Sr6Cr2Rh3O15 (R32)

The starting structure is that of Sr6Rh5O15 (R32), with the Rh on one of its sites replaced by Cr.

VASP relaxed the atoms and the lattice in PBE+U, with PBE PAW potentials (O, Cr_pv, Sr_sv, Rh_pv), a 520 eV cutoff, Gaussian smearing of 0.05 eV, U = 3.7 eV on Cr d and 3×3×3 k-points along the computed cell's own vectors. r2SCAN was run once at that geometry, with no U, from the same starting spins. Its potential for Cr has the 3p shell in the core. The spins are collinear and spin–orbit coupling is left out, so no moment has an orbital part. An atom's moment is the part within a sphere round it, so the atoms' moments needn't add up to the cell's. In a test, such moments on V to Ni lay typically 0.2 to 0.4 μB from measured ordered moments. In a test, a search of spin orders like the one below ended with antiparallel spins for three in four known antiferromagnets, and with parallel ones for seven in eight ferromagnets.

Computing times, on virtual CPUs of a shared Intel Xeon server
Method | k-points | Work | Runs | Total CPU time
PBE+U (VASP) | 3×3×3 | 1 cell of 26 atoms, relaxed | 8 | 3.4 h
r2SCAN (VASP) | 3×3×3 | 1 cell of 26 atoms, fixed geometry | 1 | 42 min
A total includes any relaxation, mostly from another method's geometry, and further runs for band edges, spin states, other properties or references, whose cells and meshes can differ.

In a metal, r2SCAN tends to overstate moments. The PBE+U formation energy is against the pure elements, each relaxed by the same method but with no U on Cr. It includes the fitted corrections of Wang et al. (2021) that the Materials Project uses: −0.687 eV for each O and −1.999 eV for each Cr. In a test on known compounds, such values lay typically 0.05 eV per atom from measured enthalpies, and over 0.18 in one case of ten. It doesn't show whether the crystal is stable against other compounds.

The crystal is trigonal (R32). Its 26-atom cell in POSCAR format:
Sr6Cr2Rh3O15
1.0
4.8988 2.8283 4.3729
-4.8988 2.8283 4.3729
0 -5.6567 4.3729
O Cr Sr Rh
15 2 6 3
Direct
0.5694 0.3445 0.2774
0.2774 0.5694 0.3445
0.3445 0.2774 0.5694
0.6555 0.4306 0.7226
0.7226 0.6555 0.4306
0.4306 0.7226 0.6555
0.8376 0.1624 0
0 0.8376 0.1624
0.1624 0 0.8376
0.0301 0.2122 0.3504
0.3504 0.0301 0.2122
0.9699 0.6496 0.7878
0.6496 0.7878 0.9699
0.7878 0.9699 0.6496
0.2122 0.3504 0.0301
0.7034 0.7034 0.7034
0.2966 0.2966 0.2966
0.6874 0 0.3126
0 0.3126 0.6874
0.3126 0.6874 0
0.8533 0.5 0.1467
0.5 0.1467 0.8533
0.1467 0.8533 0.5
0.9008 0.9008 0.9008
0.0992 0.0992 0.0992
0.5 0.5 0.5

Spin moments in μB, in the same order of atoms:
PBE+U: −0.11 −0.11 −0.11 −0.11 −0.11 −0.11 −0.04 −0.04 −0.04 −0.03 −0.03 −0.03 −0.03 −0.03 −0.03 2.79 2.79 0.00 0.00 0.00 0.00 0.00 0.00 −0.41 −0.41 −0.77
r2SCAN: −0.10 −0.10 −0.10 −0.10 −0.10 −0.10 −0.03 −0.03 −0.03 −0.02 −0.02 −0.02 −0.02 −0.02 −0.02 2.57 2.57 0.00 0.00 0.00 0.00 0.00 0.00 −0.34 −0.34 −0.72

Property | Method and value
Net spin moment of the 26-atom cell | PBE+U gives 3.00 μB, r2SCAN gives 3.01 μB
Formation energy | PBE+U gives −2.406 eV/atom
Volume | PBE+U gives 13.98 Å³ per atom

In PBE+U the state given has antiparallel spins that don't cancel, and no gap or one of under 0.1 eV. Its spins started with sizes of 4 μB on Cr and 1 μB on Rh. The crystal was first relaxed from a start with parallel spins, and two other patterns of signs were then tried at that geometry. The first state is the one given. The nearest other had antiparallel spins that don't cancel, with a net moment of 2.97 μB for this cell, and lay 50 meV per atom of Cr or Rh above it. An order that wasn't tried may lie lower. The relaxation kept the symmetry of the atoms and their starting spins. Any distortions of under 0.02 Å were then averaged out.